Relaxed structures: Ca3Pd7Ag2

One point defect at a time was put into Ca3Pd7Ag2: Pd-on-Ca antisite (16-fold site); Pd vacancy (7-fold site); Ag interstitial. The perfect cell has 36 atoms. Its lattice was held, and the atoms relaxed.

A neutral Pd-on-Ca antisite (16-fold site) in Ca3Pd7Ag2 (C2/m), 36-atom cell, relaxed in r2SCAN:
36
Lattice="-8.1261 -4.6916 0 0 -9.3832 0 2.7087 1.5639 8.8847" pbc="T T T"
Ca -0.006 -0.003 0.757
Pd -4.054 -7.042 2.216
Pd 0 -4.682 2.216
Pd -4.084 -2.358 2.229
Pd -6.774 -11.757 2.293
Pd -2.708 -9.375 2.275
Pd -1.364 -7.058 2.277
Pd -6.795 -7.035 2.277
Pd -5.443 -4.679 2.293
Pd -1.347 -2.349 2.275
Ca -5.422 -9.391 3.714
Ca -2.718 -4.692 3.714
Pd 0.08 0.046 3.949
Pd -5.399 -6.274 4.421
Pd -0.007 -6.23 4.421
Pd -2.729 -1.576 4.418
Ca -2.542 -7.923 5.029
Ca -0.007 -2.931 5.029
Ca -5.556 -3.208 5.166
Pd -4.088 -10.167 6.574
Pd -5.38 -7.833 6.603
Pd -0.026 -7.825 6.584
Pd -4.011 -5.516 6.573
Pd -1.348 -5.434 6.603
Pd 1.343 -5.407 6.573
Pd -2.723 -3.148 6.574
Pd -1.358 -0.784 6.608
Pd 1.336 -0.801 6.584
Ca -2.712 -7.814 8.809
Ca 0.003 -3.133 8.809
Ag -5.412 -9.429 8.865
Ag 0.043 -6.29 8.852
Ag -5.426 -6.201 8.852
Ag -2.746 -4.664 8.865
Ag -2.742 -1.583 8.86
Ag 0.022 0.013 8.864

A neutral Pd-on-Ca antisite (16-fold site) in Ca3Pd7Ag2 (C2/m), 36-atom cell, relaxed in PBEsol (doubtful: it relaxed to a cell whose proportions differ from the given one's by over 8%):
36
Lattice="-8.0508 -4.6481 0 0 -9.2962 0 2.6836 1.5494 8.8309" pbc="T T T"
Ca 0 0 0.636
Pd -4.015 -6.976 2.216
Pd 0.002 -4.637 2.216
Pd -4.04 -2.332 2.23
Pd -6.713 -11.654 2.276
Pd -2.663 -9.286 2.268
Pd -6.733 -6.959 2.264
Pd -1.342 -7 2.264
Pd -5.398 -4.635 2.276
Pd -1.322 -2.311 2.268
Ca -5.369 -9.303 3.7
Ca -2.69 -4.646 3.7
Pd 0.037 0.021 3.873
Pd -5.361 -6.205 4.398
Pd -0.003 -6.189 4.398
Pd -2.689 -1.553 4.4
Ca -2.535 -7.837 5.008
Ca -0.003 -2.925 5.008
Ca -5.501 -3.176 5.11
Pd -4.048 -10.076 6.544
Pd -0.02 -7.756 6.546
Pd -3.985 -5.456 6.543
Pd 1.333 -5.371 6.543
Pd -2.699 -3.116 6.544
Pd 1.324 -0.787 6.546
Pd -5.337 -7.76 6.56
Pd -1.338 -5.39 6.56
Pd -1.341 -0.774 6.564
Ag -5.363 -9.326 8.816
Ca -2.689 -7.741 8.77
Ag 0.029 -6.23 8.804
Ag -2.707 -4.63 8.816
Ca 0.002 -3.106 8.77
Ag -2.698 -1.558 8.811
Ag 2.67 -1.508 8.804
Ag 0.015 0.008 8.818

A neutral Pd vacancy (7-fold site) in Ca3Pd7Ag2 (C2/m), 36-atom cell, relaxed in r2SCAN:
35
Lattice="-8.1261 -4.6916 0 0 -9.3832 0 2.7087 1.5639 8.8847" pbc="T T T"
Ca -2.701 -4.702 0.035
Ca -5.39 -9.317 0.1
Ca -0.03 -0.058 0.163
Pd -6.768 -11.735 2.249
Pd -4.051 -7.034 2.241
Pd -1.355 -7.045 2.246
Pd -0.005 -4.688 2.24
Pd -4.095 -11.724 2.264
Pd -2.716 -9.365 2.268
Pd -6.791 -7.037 2.251
Pd -5.428 -4.669 2.253
Pd -1.362 -2.348 2.276
Ca -5.436 -9.371 3.716
Ca -2.719 -4.698 3.731
Ca 0.005 -9.373 3.771
Pd -5.409 -6.264 4.433
Pd 0.015 -6.255 4.434
Pd -2.753 -10.926 4.462
Ca -5.393 -12.494 5.226
Ca -2.712 -7.835 5.196
Ca 0.001 -3.135 5.154
Pd -1.379 -10.157 6.598
Pd -5.376 -7.875 6.592
Pd 0.009 -7.837 6.612
Pd -4.047 -5.472 6.616
Pd 1.421 -5.473 6.589
Pd -1.345 -5.449 6.609
Pd -2.716 -3.115 6.596
Pd 1.329 -0.812 6.608
Ag -2.768 -10.91 8.818
Ag -5.338 -9.433 8.816
Ag -0.035 -9.399 8.878
Ag 0.039 -6.249 8.859
Ag -2.711 -4.651 8.87
Ag 2.696 -1.591 8.865

A neutral Pd vacancy (7-fold site) in Ca3Pd7Ag2 (C2/m), 36-atom cell, relaxed in PBEsol (doubtful: it relaxed to a cell whose proportions differ from the given one's by over 8%):
35
Lattice="-8.0508 -4.6481 0 0 -9.2962 0 2.6836 1.5494 8.8309" pbc="T T T"
Ca -2.676 -4.657 0.021
Ca -5.343 -9.237 0.093
Ca -0.028 -0.054 0.139
Pd -6.704 -11.626 2.238
Pd -6.726 -6.972 2.239
Pd -4.013 -6.969 2.231
Pd -1.341 -6.979 2.233
Pd -5.377 -4.628 2.239
Pd -0.003 -4.645 2.229
Pd -4.054 -11.616 2.251
Pd -2.691 -9.28 2.256
Pd -1.348 -2.328 2.259
Ca -5.385 -9.284 3.7
Ca 0.003 -9.288 3.748
Ca -2.692 -4.654 3.715
Pd -2.721 -10.829 4.435
Pd -5.359 -6.205 4.408
Pd 0.014 -6.198 4.409
Ca 0.001 -3.105 5.115
Ca -5.346 -12.38 5.179
Ca -2.686 -7.762 5.156
Pd -1.367 -10.064 6.562
Pd -5.331 -7.799 6.557
Pd 0.007 -7.763 6.574
Pd -4.01 -5.421 6.577
Pd -1.332 -5.397 6.572
Pd 1.404 -5.422 6.554
Pd -2.694 -3.084 6.56
Pd 1.318 -0.801 6.572
Ag -2.738 -10.812 8.769
Ag -5.296 -9.341 8.769
Ag -0.033 -9.309 8.827
Ag 0.035 -6.191 8.808
Ag -2.686 -4.612 8.819
Ag 2.673 -1.575 8.813

A neutral Ag interstitial in Ca3Pd7Ag2 (C2/m), 36-atom cell, relaxed in r2SCAN:
37
Lattice="-8.1261 -4.6916 0 0 -9.3832 0 2.7087 1.5639 8.8847" pbc="T T T"
Ag -2.642 -7.923 0.047
Ag -0.052 -6.413 0.047
Ag -5.557 -6.284 0.043
Ag -5.582 -3.261 0.045
Ag -0.001 -3.139 0.031
Ag -2.658 -1.551 0.041
Ca -5.437 -9.462 0.102
Ca -2.783 -4.774 0.071
Pd -0.012 -0.011 1.539
Pd -4.103 -2.394 2.245
Pd -6.792 -11.767 2.341
Pd -2.758 -9.409 2.348
Pd -6.811 -7.107 2.339
Pd -4.09 -7.094 2.268
Pd -5.434 -4.742 2.332
Pd -0.029 -4.745 2.283
Ag -1.367 -2.405 2.314
Pd -1.411 -7.092 2.35
Ca -5.456 -9.392 3.767
Ca -2.726 -4.808 3.788
Ca -0.068 -0.065 4.141
Pd -5.442 -6.356 4.485
Pd -0.069 -6.277 4.493
Pd -2.74 -1.622 4.487
Ca -5.407 -3.158 4.847
Ca -2.783 -7.869 5.24
Ca -0.022 -3.245 5.261
Pd -4.11 -10.215 6.611
Pd -0.061 -7.891 6.63
Pd -4.079 -5.537 6.602
Pd 1.336 -5.531 6.608
Pd -2.728 -3.219 6.606
Pd 1.301 -0.872 6.641
Pd -5.45 -7.9 6.708
Pd -1.396 -5.539 6.734
Pd -1.397 -0.861 6.752
Ca -5.462 -3.213 7.908

A neutral Ag interstitial in Ca3Pd7Ag2 (C2/m), 36-atom cell, relaxed in PBEsol (doubtful: it relaxed to a cell whose proportions differ from the given one's by over 8%):
37
Lattice="-8.0508 -4.6481 0 0 -9.2962 0 2.6836 1.5494 8.8309" pbc="T T T"
Ag -2.617 -7.85 0.045
Ag -0.05 -6.357 0.047
Ag -5.504 -6.221 0.043
Ag -5.529 -3.233 0.045
Ag -0.003 -3.098 0.032
Ag -2.629 -1.535 0.043
Ca -5.389 -9.373 0.096
Ca -2.75 -4.725 0.062
Pd -0.015 -0.021 1.529
Pd -4.069 -2.372 2.235
Pd -6.735 -11.67 2.327
Pd -2.727 -9.325 2.33
Pd -6.746 -7.039 2.323
Pd -4.051 -7.029 2.255
Pd -1.393 -7.032 2.332
Pd -5.39 -4.702 2.318
Pd -0.02 -4.705 2.266
Ag -1.356 -2.388 2.303
Ca -5.404 -9.313 3.754
Ca -2.703 -4.757 3.768
Ca -0.067 -0.065 4.115
Pd -5.39 -6.301 4.459
Pd -0.07 -6.217 4.465
Pd -2.719 -1.603 4.461
Ca -5.363 -3.134 4.831
Ca -2.753 -7.795 5.197
Ca -0.023 -3.21 5.214
Pd -4.07 -10.116 6.575
Pd -0.061 -7.817 6.591
Pd -4.04 -5.487 6.564
Pd 1.32 -5.475 6.568
Pd -2.702 -3.186 6.566
Pd 1.288 -0.864 6.601
Pd -5.4 -7.824 6.673
Pd -1.382 -5.486 6.693
Pd -1.385 -0.851 6.713
Ca -5.41 -3.18 7.86
